Relaxed structures: InAlP2

Films of InAlP2 with (010) faces were cut to different thicknesses. Each has the bulk's composition, and bare surfaces. Indices refer to the conventional cell of the ordered crystal (Pmc21). On the hexagonal axes of the simpler crystal in which Al and In aren't told apart, (010) is of the type {10-10}. The in-plane lattice was held at the bulk's, and all atoms relaxed.

The (010) surface of InAlP2 (Pmc21), 6.9 Å film, relaxed in PBEsol (VASP):
8
Lattice="6.5755 0 0 0 3.9963 0 0 0 17.5516" pbc="T T F"
P 0.699 0 6.294
In 3.021 0 7.062
Al 0.167 1.998 7.49
P 4.332 1.998 7.794
P 1.044 1.998 9.758
Al 3.455 1.998 10.061
In 6.309 0 10.49
P 3.987 0 11.257

The (010) surface of InAlP2 (Pmc21), 20.8 Å film, relaxed in PBEsol (VASP):
24
Lattice="6.5755 0 0 0 3.9963 0 0 0 31.3993" pbc="T T F"
P 0.595 0 6.312
In 2.92 0 7.028
Al 0.093 1.998 7.528
P 4.254 1.998 7.736
P 0.95 1.998 9.769
Al 3.327 1.998 9.942
In 0.051 0 11.022
P 4.069 0 11.01
In 3.317 0 13.441
P 0.771 0 13.468
Al 0.054 1.998 14.557
P 4.257 1.998 14.664
P 0.969 1.998 16.735
Al 3.342 1.998 16.842
P 4.059 0 17.931
In 0.029 0 17.958
P 0.781 0 20.39
In 3.339 0 20.377
Al 0.039 1.998 21.457
P 4.238 1.998 21.63
P 0.966 1.998 23.663
Al 3.381 1.998 23.871
In 6.208 0 24.372
P 3.883 0 25.088
